Relaxed structures: In3B2As5

Biaxial strain was applied to In3B2As5 in the (100) plane. Positive strain is tensile. Indices refer to the conventional cell of the ordered crystal (Imm2). The atoms and the rest of the lattice relaxed, so that the only stress is the imposed one.

In3B2As5 (Imm2), relaxed in GAM (VASP):
{"group": "Imm2", "cell": {"a": 3.934, "b": 19.716, "c": 5.882}, "sites": [["As", "2b", 0, 0.5, 0.8056], ["As", "4d", 0, 0.0992, 0.6868], ["As", "4d", 0, 0.3204, 0.7927], ["B", "4d", 0, 0.4083, 0.9933], ["In", "2a", 0, 0, 0.9995], ["In", "4d", 0, 0.1981, 0.9996]]}

In3B2As5 (Imm2), -1.5% biaxial strain in the (100) plane, relaxed in r2SCAN (VASP):
{"group": "Imm2", "cell": {"a": 3.909, "b": 19.108, "c": 5.687}, "sites": [["As", "2a", 0, 0, 0.8021], ["As", "4d", 0, 0.1804, 0.7881], ["As", "4d", 0, 0.4005, 0.6896], ["B", "4d", 0, 0.0919, 0.9957], ["In", "2b", 0, 0.5, 0.0023], ["In", "4d", 0, 0.3009, 0.9994]]}

In3B2As5 (Imm2), -1.5% biaxial strain in the (100) plane, relaxed in PBEsol (VASP):
{"group": "Imm2", "cell": {"a": 3.886, "b": 19.046, "c": 5.669}, "sites": [["As", "2b", 0, 0.5, 0.1971], ["As", "4d", 0, 0.0996, 0.3121], ["As", "4d", 0, 0.32, 0.2114], ["B", "4d", 0, 0.4083, 0.0024], ["In", "2a", 0, 0, 0.998], ["In", "4d", 0, 0.1993, 0.0016]]}

In3B2As5 (Imm2), -1.5% biaxial strain in the (100) plane, relaxed in GAM (VASP):
{"group": "Imm2", "cell": {"a": 3.966, "b": 19.421, "c": 5.794}, "sites": [["As", "2a", 0, 0, 0.8043], ["As", "4d", 0, 0.1797, 0.7911], ["As", "4d", 0, 0.4006, 0.6859], ["B", "4d", 0, 0.0917, 0.9943], ["In", "2b", 0, 0.5, 0.001], ["In", "4d", 0, 0.3017, 0.0011]]}

In3B2As5 (Imm2), +1.5% biaxial strain in the (100) plane, relaxed in r2SCAN (VASP):
{"group": "Imm2", "cell": {"a": 3.837, "b": 19.69, "c": 5.86}, "sites": [["As", "2a", 0, 0, 0.1952], ["As", "4d", 0, 0.1805, 0.209], ["As", "4d", 0, 0.4008, 0.3078], ["B", "4d", 0, 0.0921, 0.0058], ["In", "2b", 0, 0.5, 0.0011], ["In", "4d", 0, 0.301, 0.0043]]}

In3B2As5 (Imm2), +1.5% biaxial strain in the (100) plane, relaxed in PBEsol (VASP):
{"group": "Imm2", "cell": {"a": 3.809, "b": 19.626, "c": 5.842}, "sites": [["As", "2b", 0, 0.5, 0.8059], ["As", "4d", 0, 0.0992, 0.6909], ["As", "4d", 0, 0.3199, 0.7919], ["B", "4d", 0, 0.4082, 0.9955], ["In", "2a", 0, 0, 0.9985], ["In", "4d", 0, 0.1992, 0.9945]]}

In3B2As5 (Imm2), +1.5% biaxial strain in the (100) plane, relaxed in GAM (VASP):
{"group": "Imm2", "cell": {"a": 3.908, "b": 20.013, "c": 5.971}, "sites": [["As", "2a", 0, 0, 0.8067], ["As", "4d", 0, 0.1795, 0.7943], ["As", "4d", 0, 0.4011, 0.687], ["B", "4d", 0, 0.0916, 0.9924], ["In", "2b", 0, 0.5, 0.9982], ["In", "4d", 0, 0.3023, 0.9988]]}

In3B2As5 (Imm2), +3% biaxial strain in the (100) plane, relaxed in r2SCAN (VASP):
{"group": "Imm2", "cell": {"a": 3.811, "b": 19.981, "c": 5.947}, "sites": [["As", "2a", 0, 0, 0.1944], ["As", "4d", 0, 0.1807, 0.2076], ["As", "4d", 0, 0.401, 0.3073], ["B", "4d", 0, 0.0922, 0.0064], ["In", "2b", 0, 0.5, 0.0026], ["In", "4d", 0, 0.3013, 0.0052]]}

In3B2As5 (Imm2), +3% biaxial strain in the (100) plane, relaxed in PBEsol (VASP):
{"group": "Imm2", "cell": {"a": 3.776, "b": 19.916, "c": 5.928}, "sites": [["As", "2a", 0, 0, 0.1928], ["As", "4d", 0, 0.1802, 0.2063], ["As", "4d", 0, 0.401, 0.3085], ["B", "4d", 0, 0.0919, 0.0054], ["In", "2b", 0, 0.5, 0.0031], ["In", "4d", 0, 0.301, 0.0068]]}

In3B2As5 (Imm2), +3% biaxial strain in the (100) plane, relaxed in GAM (VASP):
{"group": "Imm2", "cell": {"a": 3.883, "b": 20.308, "c": 6.059}, "sites": [["As", "2b", 0, 0.5, 0.1922], ["As", "4d", 0, 0.0987, 0.3133], ["As", "4d", 0, 0.3207, 0.2039], ["B", "4d", 0, 0.4084, 0.0085], ["In", "2a", 0, 0, 0.003], ["In", "4d", 0, 0.1973, 0.0017]]}

In3B2As5 (Imm2), +3% biaxial strain in the (100) plane, other dimensions held, relaxed in r2SCAN (VASP):
{"group": "Imm2", "cell": {"a": 3.87, "b": 19.981, "c": 5.947}, "sites": [["As", "2b", 0, 0.5, 0.8042], ["As", "4d", 0, 0.099, 0.6922], ["As", "4d", 0, 0.3192, 0.7918], ["B", "4d", 0, 0.4078, 0.9928], ["In", "2a", 0, 0, 0.9982], ["In", "4d", 0, 0.1984, 0.997]]}

In3B2As5 (Imm2), +3% biaxial strain in the (100) plane, other dimensions held, relaxed in PBEsol (VASP):
{"group": "Imm2", "cell": {"a": 3.844, "b": 19.916, "c": 5.928}, "sites": [["As", "2a", 0, 0, 0.1944], ["As", "4d", 0, 0.1804, 0.207], ["As", "4d", 0, 0.4009, 0.3093], ["B", "4d", 0, 0.0919, 0.0062], ["In", "2b", 0, 0.5, 0.0022], ["In", "4d", 0, 0.3014, 0.0042]]}

In3B2As5 (Imm2), +3% biaxial strain in the (100) plane, other dimensions held, relaxed in GAM (VASP):
{"group": "Imm2", "cell": {"a": 3.934, "b": 20.308, "c": 6.059}, "sites": [["As", "2b", 0, 0.5, 0.1932], ["As", "4d", 0, 0.0987, 0.3136], ["As", "4d", 0, 0.3206, 0.2044], ["B", "4d", 0, 0.4084, 0.0092], ["In", "2a", 0, 0, 0.0025], ["In", "4d", 0, 0.1971, 0.9999]]}
